MgLaZn2In (F222)

MgLaZn2In was modelled from MgLaZn2In (I-4m2) by rearranging the Mg and In atoms into a pattern of space group F222.

PBEsol: plane-wave DFT (VASP), gave the structure
MACE-MPA-0: machine-learned potential, relaxed for itself
r2SCAN: meta-GGA DFT (VASP), at the PBEsol geometry

Computing times, on virtual CPUs of a shared Intel Xeon server
Method | k-points | One run
PBEsol (VASP) | 6×6×6 | 3.4 min on 16 CPUs
r2SCAN (VASP) | 6×6×6 | 7 min on 16 CPUs
MACE-MPA-0 | n/a | under 1 s on 1 CPU
One run is the wall time to compute the 15-atom cell from scratch, at fixed geometry with those k-points, plus any analysis of its bands, orbitals and charges, which differs between methods.

The density of states is a broadened average over interpolated bands, and can be 20% or more from the value at the Fermi level itself. The k-mesh alone can make changes of about 3% in the density of states, so its trend here is hardly resolved.

Orthorhombic, F222 (No. 22), with a = 6.225 Å, b = 11.302 Å, c = 18.696 Å
Mg 8h (1/4, 1/4, 0.0834), 4c (1/4, 1/4, 1/4)
In 4d (1/4, 1/4, 3/4), 8h (1/4, 1/4, 0.5814)
Zn 8f (0, 0.3943, 0), 16k (0.003, 0.1067, 0.1663)
La 4a (0, 0, 0), 8g (0, 0, 0.3330)

Method | Formation energy (eV/atom) | Volume per atom (Å³) | Bulk modulus (GPa) | Density of states within 0.4 eV of E_F (states/eV per atom)
PBEsol | −0.354 | 21.92 | n/a | 0.56
MACE-MPA-0 | −0.362 | 22.93 | 58 | n/a
r2SCAN | n/a | n/a | n/a | 0.49

It has no band gap in PBEsol, and the states at the Fermi level are mainly La d and Zn p. PBEsol in the program GPAW has no result, as it didn't converge within the allowed steps.

At 0 K, MACE-MPA-0 finds no imaginary vibration in a supercell of 60 atoms. In PBEsol another ordering, of space group F222, lies 13 meV/atom lower.